Computed properties of PtSnNb2S8 (Pm)

The starting structure is that of SnS2 (P-3m1), with 1/2 of the Sn replaced by Nb and 1/4 of the Sn replaced by Pt in one ordered arrangement.

r2SCAN+rVV10: meta-GGA DFT (our DFT code), gave the structure
HSE06: hybrid DFT (our DFT code), at the r2SCAN+rVV10 geometry
rVV10: plane-wave DFT (our DFT code), relaxed for itself

Computing times, on virtual CPUs of a shared AMD EPYC server
Method | k-points | One run
r2SCAN+rVV10 (our DFT code) | 4×9×4 | 1.9 min on 1 CPU
r2SCAN+rVV10 (VASP) | 4×9×4 | not given
rVV10 (our DFT code) | 4×9×4 | 80 s on 1 CPU
r2SCAN (our DFT code) | 4×9×4 | 75 s on 1 CPU
mBEEF (VASP) | 4×9×4 | not given
HSE06 (our DFT code) | 4×9×4 | 2.6 min on 6 CPUs
HSEsol (our DFT code) | 4×9×4 | 1.9 min on 6 CPUs
One run is the wall time to compute the 12-atom cell from scratch, at fixed geometry with those k-points, plus any analysis of its bands, orbitals and charges, which differs between methods.

The formation energy's elemental references include the S8 molecule. HSE06 tends to make a metal's bands too wide and its moments too large, so a GGA is often nearer to measurement. The density of states is a broadened average over interpolated bands, and can be 20% or more from the value at the Fermi level itself. The k-mesh alone can make changes of about 3% in the density of states, so its trend here is hardly resolved.

The crystal is monoclinic (Pm). Its primitive cell in extended XYZ format, in Å:
12
Lattice="8.4301 0 -0.2067 0 3.499 0 -0.387 0 8.3311" pbc="T T T"
S 5.918 0 0.075
S 4.128 1.749 5.841
S 3.861 1.749 2.152
S 1.977 0 7.841
S 1.504 0 4.627
S 0.412 1.749 1.859
S 7.862 1.749 6.522
S 6.525 0 3.565
Nb 8.345 0 0.013
Nb 6.36 1.749 1.759
Sn 4.004 0 4.005
Pt 1.771 1.749 6.219

Property | Method and value
Formation energy (eV/atom) | r2SCAN+rVV10 gives −0.878, rVV10 gives −0.787
Volume per atom (Å³) | r2SCAN+rVV10 gives 20.46, rVV10 gives 20.94
Bulk modulus (GPa) | rVV10 gives 43
Density of states within 0.4 eV of E_F (states/eV per atom) | r2SCAN+rVV10 gives 0.31, HSE06 gives 0.24, rVV10 gives 0.36
Shear modulus (GPa) | rVV10 gives 26
Highest phonon at Γ (cm⁻¹) | rVV10 gives 358

It has no band gap in r2SCAN+rVV10, and the states at the Fermi level are mainly Nb d and S p. It has none in HSE06 or HSEsol either.

At 0 K, rVV10 finds no imaginary vibration at the zone centre.